Relaxed structures: CdSnSb2

The outermost plane of Sb on both faces of a (110) film of CdSnSb2 was replaced by P, As or Bi. The film has 24 atoms in its cell. They relaxed, at the in-plane lattice that an earlier step gave it.

A (110) film of CdSnSb2, about 14 Å thick, relaxed in PBEsol:
24
Lattice="7.9291 0 0 -2.5761 7.499 0 0 0 24.5548" pbc="T T F"
Sb 3.936 2.827 6.048
Sb -1.324 6.667 6.438
Sn 3.729 0.318 7.124
Cd 6.25 3.933 7.116
Cd 2.857 3.524 8.556
Sb 0.146 2.787 8.883
Sb 2.763 6.36 8.865
Sn -2.548 7.453 8.855
Sb 4.096 2.772 10.994
Cd 1.44 7.471 11.113
Sn -1.167 3.71 11.219
Sb -1.19 6.545 11.172
Sn 2.797 3.71 13.336
Sb 2.775 6.545 13.383
Cd -2.525 7.471 13.442
Sb 0.131 2.772 13.561
Sb 4.111 2.787 15.672
Sb -1.201 6.36 15.69
Sn 1.417 7.453 15.7
Cd -1.108 3.524 15.999
Sn 7.694 0.318 17.43
Cd 2.286 3.933 17.439
Sb 2.641 6.667 18.117
Sb -0.029 2.827 18.507

A (110) film of CdSnSb2, about 14 Å thick, with P for the outermost Sb, relaxed in PBEsol:
24
Lattice="7.9291 0 0 -2.5761 7.499 0 0 0 25.4593" pbc="T T F"
P 3.956 2.718 6.862
Sb -1.309 6.644 6.939
Sn 3.741 0.4 7.645
Cd 6.095 3.867 7.613
Cd 2.825 3.527 8.993
Sb 0.121 2.8 9.31
Sb 2.805 6.36 9.289
Sn -2.52 7.469 9.345
Sb 4.099 2.801 11.444
Cd 1.481 7.492 11.53
Sn -1.156 3.727 11.666
Sb -1.15 6.563 11.655
Sn 2.809 3.727 13.793
Sb 2.814 6.563 13.805
Cd -2.484 7.492 13.929
Sb 0.134 2.801 14.015
Sb 4.085 2.8 16.149
Sn 1.445 7.469 16.114
Sb -1.159 6.36 16.17
Cd -1.14 3.527 16.466
Sn 7.705 0.4 17.814
Cd 2.13 3.867 17.847
Sb 2.656 6.644 18.52
P -0.009 2.718 18.598

A (110) film of CdSnSb2, about 14 Å thick, with As for the outermost Sb, relaxed in PBEsol:
24
Lattice="7.9291 0 0 -2.5761 7.499 0 0 0 25.4593" pbc="T T F"
As 3.934 2.757 6.73
Sb -1.313 6.648 6.92
Sn 3.735 0.373 7.619
Cd 6.139 3.888 7.596
Cd 2.846 3.526 9.013
Sb 0.133 2.799 9.312
Sb 2.793 6.363 9.296
Sn -2.527 7.468 9.328
Sb 4.103 2.786 11.453
Cd 1.467 7.48 11.542
Sb -1.165 6.557 11.641
Sn -1.156 3.722 11.663
Sn 2.808 3.722 13.797
Sb 2.799 6.557 13.818
Cd -2.498 7.48 13.917
Sb 0.138 2.786 14.006
Sb 4.097 2.799 16.147
Sn 1.437 7.468 16.131
Sb -1.172 6.363 16.163
Cd -1.119 3.526 16.446
Sn 7.699 0.373 17.841
Cd 2.174 3.888 17.863
Sb 2.652 6.648 18.539
As -0.031 2.757 18.73

A (110) film of CdSnSb2, about 14 Å thick, with Bi for the outermost Sb, relaxed in PBEsol:
24
Lattice="7.9291 0 0 -2.5761 7.499 0 0 0 25.4593" pbc="T T F"
Bi 3.921 2.868 6.389
Sb -1.326 6.67 6.889
Sn 3.729 0.315 7.551
Cd 6.281 3.94 7.567
Cd 2.875 3.519 9.014
Sb 0.157 2.781 9.341
Sb 2.747 6.362 9.312
Sn -2.558 7.447 9.303
Sb 4.1 2.761 11.45
Sb -1.201 6.54 11.621
Cd 1.429 7.459 11.567
Sn -1.166 3.706 11.672
Sn 2.798 3.706 13.788
Sb 2.764 6.54 13.838
Cd -2.536 7.459 13.892
Sb 0.135 2.761 14.01
Sb 4.122 2.781 16.118
Sb -1.217 6.362 16.148
Sn 1.406 7.447 16.157
Cd -1.09 3.519 16.445
Sn 7.693 0.315 17.908
Cd 2.317 3.94 17.892
Sb 2.638 6.67 18.571
Bi -0.044 2.868 19.07
